Relaxed structures: CrFe2ScN

In CrFe2ScN, every Fe atom was replaced by Al, V or Cu. Each began in the structure of CrFe2ScN, and the atoms and the lattice relaxed within its symmetry.

CrFe2ScN (P4/mmm), spin-polarized, relaxed in PBEsol (our DFT code):
{"group": "P4/mmm", "cell": {"a": 3.79, "c": 3.835}, "sites": [["Cr", "1a", 0, 0, 0], ["Fe", "2e", 0, 0.5, 0.5], ["N", "1b", 0, 0, 0.5], ["Sc", "1c", 0.5, 0.5, 0]]}

CrFe2ScN (P4/mmm), spin-polarized, relaxed in GAM (VASP):
{"group": "P4/mmm", "cell": {"a": 3.993, "c": 3.956}, "sites": [["Cr", "1a", 0, 0, 0], ["Fe", "2e", 0, 0.5, 0.5], ["N", "1b", 0, 0, 0.5], ["Sc", "1c", 0.5, 0.5, 0]]}

CrFe2ScN (P4/mmm), spin-polarized, relaxed in rev-vdW-DF2 (VASP):
{"group": "P4/mmm", "cell": {"a": 3.826, "c": 3.866}, "sites": [["Cr", "1a", 0, 0, 0], ["Fe", "2e", 0, 0.5, 0.5], ["N", "1b", 0, 0, 0.5], ["Sc", "1c", 0.5, 0.5, 0]]}

CrAl2ScN (P4/mmm), spin-polarized, unstable to distortion according to a learned potential, relaxed in HSE06 (our DFT code) (doubtful):
{"group": "P4/mmm", "cell": {"a": 4.161, "c": 4.213}, "sites": [["Al", "2e", 0, 0.5, 0.5], ["Cr", "1a", 0, 0, 0], ["N", "1b", 0, 0, 0.5], ["Sc", "1c", 0.5, 0.5, 0]]}

CrV2ScN (P4/mmm), relaxed in PBEsol (our DFT code):
{"group": "P4/mmm", "cell": {"a": 4.002, "c": 3.862}, "sites": [["Cr", "1a", 0, 0, 0], ["N", "1b", 0, 0, 0.5], ["Sc", "1c", 0.5, 0.5, 0], ["V", "2e", 0, 0.5, 0.5]]}

CrV2ScN (P4/mmm), relaxed in r2SCAN (our DFT code) (doubtful: the cells may be in different spin or electronic states, so their differences needn't come from the stated change):
{"group": "P4/mmm", "cell": {"a": 4.046, "c": 3.867}, "sites": [["Cr", "1a", 0, 0, 0], ["N", "1b", 0, 0, 0.5], ["Sc", "1c", 0.5, 0.5, 0], ["V", "2e", 0, 0.5, 0.5]]}

CrV2ScN (P4/mmm), relaxed in HSE06 (our DFT code) (doubtful: the cells may be in different spin or electronic states, so their differences needn't come from the stated change):
{"group": "P4/mmm", "cell": {"a": 4.091, "c": 3.727}, "sites": [["Cr", "1a", 0, 0, 0], ["N", "1b", 0, 0, 0.5], ["Sc", "1c", 0.5, 0.5, 0], ["V", "2e", 0, 0.5, 0.5]]}

CrCu2ScN (P4/mmm), spin-polarized, relaxed in GAM (VASP) (doubtful):
{"group": "P4/mmm", "cell": {"a": 4.276, "c": 3.89}, "sites": [["Cr", "1a", 0, 0, 0], ["Cu", "2e", 0, 0.5, 0.5], ["N", "1b", 0, 0, 0.5], ["Sc", "1c", 0.5, 0.5, 0]]}

CrCu2ScN (P4/mmm), spin-polarized, relaxed in rev-vdW-DF2 (VASP):
{"group": "P4/mmm", "cell": {"a": 4.054, "c": 3.838}, "sites": [["Cr", "1a", 0, 0, 0], ["Cu", "2e", 0, 0.5, 0.5], ["N", "1b", 0, 0, 0.5], ["Sc", "1c", 0.5, 0.5, 0]]}

CrCu2ScN (P4/mmm), spin-polarized, relaxed in r2SCAN (our DFT code) (doubtful):
{"group": "P4/mmm", "cell": {"a": 4.078, "c": 3.942}, "sites": [["Cr", "1a", 0, 0, 0], ["Cu", "2e", 0, 0.5, 0.5], ["N", "1b", 0, 0, 0.5], ["Sc", "1c", 0.5, 0.5, 0]]}

CrCu2ScN (P4/mmm), spin-polarized, relaxed in HSE06 (our DFT code) (doubtful):
{"group": "P4/mmm", "cell": {"a": 4.079, "c": 4.02}, "sites": [["Cr", "1a", 0, 0, 0], ["Cu", "2e", 0, 0.5, 0.5], ["N", "1b", 0, 0, 0.5], ["Sc", "1c", 0.5, 0.5, 0]]}

CrAl2ScN (P4/mmm), held on the lattice of CrFe2ScN, spin-polarized, relaxed in PBEsol (our DFT code):
{"group": "P4/mmm", "cell": {"a": 3.79, "c": 3.834}, "sites": [["Al", "2e", 0, 0.5, 0.5], ["Cr", "1a", 0, 0, 0], ["N", "1b", 0, 0, 0.5], ["Sc", "1c", 0.5, 0.5, 0]]}

CrAl2ScN (P4/mmm), held on the lattice of CrFe2ScN, spin-polarized, relaxed in r2SCAN (our DFT code) (doubtful):
{"group": "P4/mmm", "cell": {"a": 3.926, "c": 3.911}, "sites": [["Al", "2e", 0, 0.5, 0.5], ["Cr", "1a", 0, 0, 0], ["N", "1b", 0, 0, 0.5], ["Sc", "1c", 0.5, 0.5, 0]]}

CrAl2ScN (P4/mmm), held on the lattice of CrFe2ScN, spin-polarized, relaxed in HSE06 (our DFT code) (doubtful):
{"group": "P4/mmm", "cell": {"a": 4.037, "c": 4.144}, "sites": [["Al", "2e", 0, 0.5, 0.5], ["Cr", "1a", 0, 0, 0], ["N", "1b", 0, 0, 0.5], ["Sc", "1c", 0.5, 0.5, 0]]}
